Crystal record: SmGd3Al4O12 (Pm)

The starting structure is Materials Project mp-1219063.

VASP relaxed the atoms and the lattice in PBE+U, with PBE PAW potentials (O, Al, Sm_3, Gd), a 520 eV cutoff, Gaussian smearing of 0.05 eV, U = 6 eV on Gd f and 4×3×4 k-points along the computed cell's own vectors. The spins are collinear and spin–orbit coupling is left out, so no moment has an orbital part. An atom's moment is the part within a sphere round it, so the atoms' moments needn't add up to the cell's. In a test, a search of spin orders like the one below ended with antiparallel spins for three in four known antiferromagnets, and with parallel ones for seven in eight ferromagnets.

Computing times, on virtual CPUs of a shared Intel Xeon server
Method | k-points | Work | Runs | Total CPU time
PBE+U (VASP) | 4×3×4 | 1 cell of 20 atoms, relaxed | 4 | 4.5 h
A total includes any relaxation, mostly from another method's geometry, and further runs for band edges, spin states, other properties or references, whose cells and meshes can differ.

The 4f electrons of Sm are frozen in the core, as in Sm³⁺, so no computed moment includes theirs. By Hund's rules the free ion has 0.71 μB, from spin and orbit together, and a crystal's field can lower that. The PBE+U formation energy is against the pure elements, each relaxed by the same method. It includes the fitted corrections of Wang et al. (2021) that the Materials Project uses: −0.687 eV for each O. In a test on known compounds, such values lay typically 0.05 eV per atom from measured enthalpies, and over 0.18 in one case of ten. It doesn't show whether the crystal is stable against other compounds.

The crystal is monoclinic, Pm (No. 6), with a = 5.296 Å, b = 7.521 Å, c = 5.371 Å, β = 90.1°. These and the sites are of the conventional cell, and the computed one has 20 atoms.

Element | Site | Position | Spin moment in PBE+U, without the 4f electrons of Sm (μB)
O | 1b | 0.5763, 1/2, 0.0142 | −0.01
O | 1b | 0.9271, 1/2, 0.5169 | −0.01
O | 1a | 0.4238, 0, 0.9839 | −0.02
O | 1a | 0.0765, 0, 0.4822 | −0.02
O | 2c | 0.2141, 0.2906, 0.2134 | −0.01
O | 2c | 0.2846, 0.2889, 0.7148 | −0.01
O | 2c | 0.7851, 0.2091, 0.7858 | −0.02
O | 2c | 0.7141, 0.2094, 0.2864 | −0.01
Al | 2c | 0.4997, 0.2496, 0.0002 | 0.00
Al | 2c | 0.0002, 0.2496, 0.4999 | 0.00
Sm | 1b | 0.4905, 1/2, 0.4597 | 0.00
Gd | 1b | 0.0100, 1/2, 0.9577 | 6.84
Gd | 1a | 0.5099, 0, 0.5426 | 6.84
Gd | 1a | 0.9904, 0, 0.0420 | 6.84

Net spin moment of the 20-atom cell, without the 4f electrons of Sm: PBE+U gives 21.00 μB
Formation energy: PBE+U gives −3.688 eV/atom
Volume: PBE+U gives 10.70 Å³ per atom

In PBE+U the state given has parallel spins, and a gap at the computed k-points. Its spins started with sizes of 7 μB on Gd. The crystal was first relaxed from a start with parallel spins, and two other patterns of signs were then tried at that geometry. The first state is the one given. The nearest other had antiparallel spins that don't cancel, with a net moment of 7.00 μB for this cell, and lay within 1 meV per atom of Gd of it, above or below. So small a difference leaves the true order open. The relaxation kept the symmetry of the atoms and their starting spins. Any distortions of under 0.02 Å were then averaged out.